Relaxed structures: NbAu2

In NbAu2, every Nb atom was replaced by Ti, V, Ta or W. Each began in the structure of NbAu2, and the atoms and the lattice relaxed within its symmetry.

NbAu2 (P6/mmm), relaxed in PBEsol (GPAW):
{"group": "P6/mmm", "cell": {"a": 4.637, "c": 2.738}, "sites": [["Au", "2d", "1/3", "2/3", 0.5], ["Nb", "1a", 0, 0, 0]]}

NbAu2 (P6/mmm), relaxed in optB86b-vdW (VASP):
{"group": "P6/mmm", "cell": {"a": 4.653, "c": 2.75}, "sites": [["Au", "2d", "1/3", "2/3", 0.5], ["Nb", "1a", 0, 0, 0]]}

NbAu2 (P6/mmm), relaxed in OFR2 (VASP):
{"group": "P6/mmm", "cell": {"a": 4.63, "c": 2.733}, "sites": [["Au", "2d", "1/3", "2/3", 0.5], ["Nb", "1a", 0, 0, 0]]}

NbAu2 (P6/mmm), relaxed in HSE06 (VASP):
{"group": "P6/mmm", "cell": {"a": 4.657, "c": 2.724}, "sites": [["Au", "2d", "1/3", "2/3", 0.5], ["Nb", "1a", 0, 0, 0]]}

TiAu2 (P6/mmm), relaxed in optB86b-vdW (VASP):
{"group": "P6/mmm", "cell": {"a": 4.625, "c": 2.742}, "sites": [["Au", "2d", "1/3", "2/3", 0.5], ["Ti", "1a", 0, 0, 0]]}

TiAu2 (P6/mmm), relaxed in OFR2 (VASP):
{"group": "P6/mmm", "cell": {"a": 4.6, "c": 2.727}, "sites": [["Au", "2d", "1/3", "2/3", 0.5], ["Ti", "1a", 0, 0, 0]]}

VAu2 (P6/mmm), not the ground state, unstable to distortion according to a learned potential, relaxed in optB86b-vdW (VASP) (doubtful):
{"group": "P6/mmm", "cell": {"a": 4.582, "c": 2.673}, "sites": [["Au", "2d", "1/3", "2/3", 0.5], ["V", "1a", 0, 0, 0]]}

VAu2 (P6/mmm), not the ground state, unstable to distortion according to a learned potential, relaxed in r2SCAN (VASP) (doubtful):
{"group": "P6/mmm", "cell": {"a": 4.584, "c": 2.67}, "sites": [["Au", "2d", "1/3", "2/3", 0.5], ["V", "1a", 0, 0, 0]]}

VAu2 (P6/mmm), not the ground state, unstable to distortion according to a learned potential, relaxed in OFR2 (VASP) (doubtful):
{"group": "P6/mmm", "cell": {"a": 4.554, "c": 2.656}, "sites": [["Au", "2d", "1/3", "2/3", 0.5], ["V", "1a", 0, 0, 0]]}

TaAu2 (P6/mmm), relaxed in PBEsol (GPAW):
{"group": "P6/mmm", "cell": {"a": 4.628, "c": 2.75}, "sites": [["Au", "2d", "1/3", "2/3", 0.5], ["Ta", "1a", 0, 0, 0]]}

TaAu2 (P6/mmm), relaxed in optB86b-vdW (VASP):
{"group": "P6/mmm", "cell": {"a": 4.642, "c": 2.76}, "sites": [["Au", "2d", "1/3", "2/3", 0.5], ["Ta", "1a", 0, 0, 0]]}

TaAu2 (P6/mmm), relaxed in OFR2 (VASP):
{"group": "P6/mmm", "cell": {"a": 4.618, "c": 2.741}, "sites": [["Au", "2d", "1/3", "2/3", 0.5], ["Ta", "1a", 0, 0, 0]]}

TaAu2 (P6/mmm), relaxed in HSE06 (VASP):
{"group": "P6/mmm", "cell": {"a": 4.645, "c": 2.733}, "sites": [["Au", "2d", "1/3", "2/3", 0.5], ["Ta", "1a", 0, 0, 0]]}

WAu2 (P6/mmm), relaxed in PBEsol (GPAW):
{"group": "P6/mmm", "cell": {"a": 4.619, "c": 2.686}, "sites": [["Au", "2d", "1/3", "2/3", 0.5], ["W", "1a", 0, 0, 0]]}

WAu2 (P6/mmm), relaxed in optB86b-vdW (VASP):
{"group": "P6/mmm", "cell": {"a": 4.635, "c": 2.694}, "sites": [["Au", "2d", "1/3", "2/3", 0.5], ["W", "1a", 0, 0, 0]]}

WAu2 (P6/mmm), relaxed in r2SCAN (VASP):
{"group": "P6/mmm", "cell": {"a": 4.636, "c": 2.69}, "sites": [["Au", "2d", "1/3", "2/3", 0.5], ["W", "1a", 0, 0, 0]]}

WAu2 (P6/mmm), relaxed in OFR2 (VASP):
{"group": "P6/mmm", "cell": {"a": 4.608, "c": 2.678}, "sites": [["Au", "2d", "1/3", "2/3", 0.5], ["W", "1a", 0, 0, 0]]}

VAu2 (P6/mmm), held on the lattice of NbAu2, spin-polarized, relaxed in PBEsol (GPAW):
{"group": "P6/mmm", "cell": {"a": 4.637, "c": 2.738}, "sites": [["Au", "2d", "1/3", "2/3", 0.5], ["V", "1a", 0, 0, 0]]}

VAu2 (P6/mmm), held on the lattice of NbAu2, spin-polarized, relaxed in optB86b-vdW (VASP):
{"group": "P6/mmm", "cell": {"a": 4.653, "c": 2.75}, "sites": [["Au", "2d", "1/3", "2/3", 0.5], ["V", "1a", 0, 0, 0]]}

VAu2 (P6/mmm), held on the lattice of NbAu2, spin-polarized, relaxed in r2SCAN (VASP) (doubtful):
{"group": "P6/mmm", "cell": {"a": 4.661, "c": 2.748}, "sites": [["Au", "2d", "1/3", "2/3", 0.5], ["V", "1a", 0, 0, 0]]}

VAu2 (P6/mmm), held on the lattice of NbAu2, spin-polarized, relaxed in OFR2 (VASP):
{"group": "P6/mmm", "cell": {"a": 4.63, "c": 2.733}, "sites": [["Au", "2d", "1/3", "2/3", 0.5], ["V", "1a", 0, 0, 0]]}
